Relaxed structures: SnSi6C7

In SnSi6C7, every Sn atom was replaced by Ge, Zr or Pb. Each began in the structure of SnSi6C7, and the atoms and the lattice relaxed within its symmetry.

GeSi6C7 (I-4m2), held on the lattice of SnSi6C7, relaxed in PBE (VASP):
{"group": "I-4m2", "cell": {"a": 3.161, "c": 31.468}, "sites": [["C", "2b", 0, 0, 0.5], ["C", "4e", 0, 0, 0.0706], ["C", "4e", 0, 0, 0.2112], ["C", "4e", 0, 0, 0.3588], ["Ge", "2d", 0, 0.5, 0.75], ["Si", "4f", 0, 0.5, 0.0353], ["Si", "4f", 0, 0.5, 0.1765], ["Si", "4f", 0, 0.5, 0.6059]]}
